Relaxed structures: TaSn2Pt2Se10

One point defect at a time was put into TaSn2Pt2Se10: Ta-on-Sn antisite; Sn-on-Pt antisite. The perfect cell has 45 atoms. Its lattice was held, and the atoms relaxed.

TaSn2Pt2Se10 (P-3m1), relaxed in r2SCAN+D3(BJ)-ATM:
{"group": "P-3m1", "cell": {"a": 3.72, "c": 29.751}, "sites": [["Pt", "2c", 0, 0, 0.0898], ["Se", "2d", "1/3", "2/3", 0.0462], ["Se", "2d", "1/3", "2/3", 0.2364], ["Se", "2d", "1/3", "2/3", 0.4485], ["Se", "2d", "1/3", "2/3", 0.6553], ["Se", "2d", "1/3", "2/3", 0.8662], ["Sn", "2c", 0, 0, 0.2905], ["Ta", "1b", 0, 0, 0.5]]}

A neutral Ta-on-Sn antisite in TaSn2Pt2Se10 (P-3m1), 45-atom cell, relaxed in r2SCAN+D3(BJ):
{"group": "P31m", "cell": {"a": 6.441, "c": 29.363}, "sites": [["Pt", "1a", 0, 0, 0.0897], ["Pt", "1a", 0, 0, 0.912], ["Pt", "2b", "1/3", "2/3", 0.0895], ["Pt", "2b", "1/3", "2/3", 0.912], ["Se", "3c", 0, 0.3227, 0.3431], ["Se", "3c", 0, 0.3333, 0.7648], ["Se", "3c", 0, 0.3334, 0.956], ["Se", "3c", 0, 0.3334, 0.5512], ["Se", "3c", 0, 0.3336, 0.1342], ["Se", "3c", 0, 0.6667, 0.8673], ["Se", "3c", 0, 0.6667, 0.6551], ["Se", "3c", 0, 0.6668, 0.4468], ["Se", "3c", 0, 0.6668, 0.0455], ["Se", "3c", 0, 0.6908, 0.236], ["Sn", "1a", 0, 0, 0.7099], ["Sn", "2b", "1/3", "2/3", 0.2867], ["Sn", "2b", "1/3", "2/3", 0.7099], ["Ta", "1a", 0, 0, 0.2947], ["Ta", "1a", 0, 0, 0.4991], ["Ta", "2b", "1/3", "2/3", 0.499]]}

A neutral Ta-on-Sn antisite in TaSn2Pt2Se10 (P-3m1), 45-atom cell, relaxed in rVV10:
{"group": "P31m", "cell": {"a": 6.601, "c": 28.873}, "sites": [["Pt", "1a", 0, 0, 0.09], ["Pt", "1a", 0, 0, 0.9112], ["Pt", "2b", "1/3", "2/3", 0.0897], ["Pt", "2b", "1/3", "2/3", 0.9112], ["Se", "3c", 0, 0.3212, 0.3436], ["Se", "3c", 0, 0.3333, 0.5529], ["Se", "3c", 0, 0.3333, 0.769], ["Se", "3c", 0, 0.3334, 0.9567], ["Se", "3c", 0, 0.3341, 0.1359], ["Se", "3c", 0, 0.6666, 0.446], ["Se", "3c", 0, 0.6667, 0.8651], ["Se", "3c", 0, 0.6667, 0.6545], ["Se", "3c", 0, 0.667, 0.0443], ["Se", "3c", 0, 0.6994, 0.2324], ["Sn", "1a", 0, 0, 0.7116], ["Sn", "2b", "1/3", "2/3", 0.2832], ["Sn", "2b", "1/3", "2/3", 0.7116], ["Ta", "1a", 0, 0, 0.2964], ["Ta", "1a", 0, 0, 0.4995], ["Ta", "2b", "1/3", "2/3", 0.4994]]}

A neutral Ta-on-Sn antisite in TaSn2Pt2Se10 (P-3m1), 45-atom cell, relaxed in r2SCAN+D3(BJ)-ATM:
{"group": "P31m", "cell": {"a": 6.443, "c": 29.751}, "sites": [["Pt", "1a", 0, 0, 0.0902], ["Pt", "1a", 0, 0, 0.9113], ["Pt", "2b", "1/3", "2/3", 0.0901], ["Pt", "2b", "1/3", "2/3", 0.9113], ["Se", "3c", 0, 0.3237, 0.3435], ["Se", "3c", 0, 0.3333, 0.7632], ["Se", "3c", 0, 0.3334, 0.9549], ["Se", "3c", 0, 0.3334, 0.5505], ["Se", "3c", 0, 0.3336, 0.1342], ["Se", "3c", 0, 0.6667, 0.8672], ["Se", "3c", 0, 0.6667, 0.6548], ["Se", "3c", 0, 0.6668, 0.4475], ["Se", "3c", 0, 0.6668, 0.0465], ["Se", "3c", 0, 0.6918, 0.2378], ["Sn", "1a", 0, 0, 0.709], ["Sn", "2b", "1/3", "2/3", 0.2875], ["Sn", "2b", "1/3", "2/3", 0.709], ["Ta", "1a", 0, 0, 0.2964], ["Ta", "1a", 0, 0, 0.4991], ["Ta", "2b", "1/3", "2/3", 0.499]]}

A neutral Sn-on-Pt antisite in TaSn2Pt2Se10 (P-3m1), 45-atom cell, relaxed in r2SCAN+D3(BJ):
{"group": "P31m", "cell": {"a": 6.441, "c": 29.363}, "sites": [["Pt", "1a", 0, 0, 0.0954], ["Pt", "2b", "1/3", "2/3", 0.0943], ["Pt", "2b", "1/3", "2/3", 0.9097], ["Se", "3c", 0, 0.3302, 0.7601], ["Se", "3c", 0, 0.3332, 0.5507], ["Se", "3c", 0, 0.3337, 0.3465], ["Se", "3c", 0, 0.3351, 0.139], ["Se", "3c", 0, 0.3524, 0.9571], ["Se", "3c", 0, 0.6442, 0.8616], ["Se", "3c", 0, 0.6643, 0.6507], ["Se", "3c", 0, 0.6666, 0.4466], ["Se", "3c", 0, 0.6672, 0.2371], ["Se", "3c", 0, 0.6694, 0.0505], ["Sn", "1a", 0, 0, 0.2919], ["Sn", "1a", 0, 0, 0.7045], ["Sn", "1a", 0, 0, 0.9087], ["Sn", "2b", "1/3", "2/3", 0.2917], ["Sn", "2b", "1/3", "2/3", 0.7059], ["Ta", "1a", 0, 0, 0.4986], ["Ta", "2b", "1/3", "2/3", 0.4987]]}

A neutral Sn-on-Pt antisite in TaSn2Pt2Se10 (P-3m1), 45-atom cell, relaxed in rVV10:
{"group": "P31m", "cell": {"a": 6.601, "c": 28.873}, "sites": [["Pt", "1a", 0, 0, 0.0948], ["Pt", "2b", "1/3", "2/3", 0.0936], ["Pt", "2b", "1/3", "2/3", 0.9107], ["Se", "3c", 0, 0.327, 0.7647], ["Se", "3c", 0, 0.3329, 0.5519], ["Se", "3c", 0, 0.3342, 0.3466], ["Se", "3c", 0, 0.335, 0.1398], ["Se", "3c", 0, 0.3519, 0.9596], ["Se", "3c", 0, 0.6427, 0.8607], ["Se", "3c", 0, 0.6621, 0.6506], ["Se", "3c", 0, 0.6666, 0.4453], ["Se", "3c", 0, 0.6677, 0.2325], ["Se", "3c", 0, 0.6698, 0.0484], ["Sn", "1a", 0, 0, 0.2901], ["Sn", "1a", 0, 0, 0.7056], ["Sn", "1a", 0, 0, 0.9089], ["Sn", "2b", "1/3", "2/3", 0.2895], ["Sn", "2b", "1/3", "2/3", 0.7084], ["Ta", "1a", 0, 0, 0.4985], ["Ta", "2b", "1/3", "2/3", 0.4987]]}

A neutral Sn-on-Pt antisite in TaSn2Pt2Se10 (P-3m1), 45-atom cell, relaxed in r2SCAN+D3(BJ)-ATM:
{"group": "P31m", "cell": {"a": 6.443, "c": 29.751}, "sites": [["Pt", "1a", 0, 0, 0.096], ["Pt", "2b", "1/3", "2/3", 0.0951], ["Pt", "2b", "1/3", "2/3", 0.9089], ["Se", "3c", 0, 0.3308, 0.7586], ["Se", "3c", 0, 0.3332, 0.5501], ["Se", "3c", 0, 0.3336, 0.3467], ["Se", "3c", 0, 0.3349, 0.1392], ["Se", "3c", 0, 0.3531, 0.9558], ["Se", "3c", 0, 0.6442, 0.8614], ["Se", "3c", 0, 0.6647, 0.6505], ["Se", "3c", 0, 0.6666, 0.4473], ["Se", "3c", 0, 0.667, 0.2386], ["Se", "3c", 0, 0.669, 0.0518], ["Sn", "1a", 0, 0, 0.2928], ["Sn", "1a", 0, 0, 0.7039], ["Sn", "1a", 0, 0, 0.9081], ["Sn", "2b", "1/3", "2/3", 0.2926], ["Sn", "2b", "1/3", "2/3", 0.7049], ["Ta", "1a", 0, 0, 0.4986], ["Ta", "2b", "1/3", "2/3", 0.4987]]}
